Computed properties of NbAuAg (Cmme)

The starting structure is a calculated one from the Alexandria database (agm005643651).

Method
Our DFT code relaxed the cell in r2SCAN, with our DFT code's soft PAW datasets, plane waves to 500 eV, Gaussian smearing of 0.1 eV. A copy was also relaxed with the hybrid HSE06 (our DFT code), PBEsol (our DFT code) and the hybrid HISS (our DFT code).

Computing times, on virtual CPUs of a shared Intel Xeon server
Method | k-points | One run
r2SCAN (our DFT code) | 13×13×3 | 3.1 min on 1 CPU
PBEsol (our DFT code) | 13×13×3 | 2.6 min on 1 CPU
r2SCAN+SOC (our DFT code) | 13×13×3 | 5.5 min on 2 CPUs
rMS-RPBEl (VASP) | 13×13×3 | not given
HISS (our DFT code) | 11×11×3 | 2.2 min on 6 CPUs
HSE06 (our DFT code) | 11×11×3 | 1.8 min on 6 CPUs
PBEsol+DMFT (w2dynamics) | 12×12×4 | not given
One run is the wall time to compute the 6-atom cell from scratch, at fixed geometry with those k-points, plus any analysis of its bands, orbitals and charges, which differs between methods. DMFT's k-points and times are for primitive cells, which can have fewer atoms, and one run covers its bands and all the iterations of its loop.

HSE06 tends to make a metal's bands too wide and its moments too large, so a GGA is often nearer to measurement. HISS tends to make a metal's bands too wide and its moments too large, so a GGA is often nearer to measurement. HISS is a doubly range-separated hybrid on PBE, with exact exchange only at middle range. The density of states is a broadened average over interpolated bands, and can be 20% or more from the value at the Fermi level itself.

Structure
Orthorhombic, Cmme (No. 67), with a = 3.834 Å, b = 4.204 Å, c = 13.034 Å
Nb 4g (0, 3/4, 0.0870)
Ag 4g (0, 1/4, 0.5817)
Au 4g (0, 1/4, 0.2508)

Properties
Property | Method and value
Formation energy (eV/atom) | r2SCAN gives −0.116, HSE06 gives −0.103, PBEsol gives −0.111
Volume per atom (Å³) | r2SCAN gives 17.51, HSE06 gives 17.55, PBEsol gives 16.97, HISS gives 17.51
Bulk modulus (GPa) | PBEsol gives 160
Density of states at E_F (states/eV per atom) | r2SCAN gives 0.36, HSE06 gives 0.27, PBEsol gives 0.38, HISS gives 0.25
Shear modulus (GPa) | PBEsol gives 25
Debye temperature from elasticity (K) | PBEsol gives 181
Highest phonon at Γ (cm⁻¹) | r2SCAN gives 244, PBEsol gives 247

It has no band gap in r2SCAN. It has none in HISS or HSE06 either. Dynamical mean-field theory (PBEsol+DMFT in w2dynamics; U = 3 eV and J = 0.48 eV on Nb d) describes the paramagnet at 600 K. Such results depend on U and J. The paramagnet is a Fermi liquid. It has a mass enhancement of 1.1 and no large unscreened d moment.

Stability
At 0 K, r2SCAN finds no imaginary vibration at the zone centre. The machine-learned potential SevenNet-0 relaxes the crystal into a higher symmetry, or very nearly so.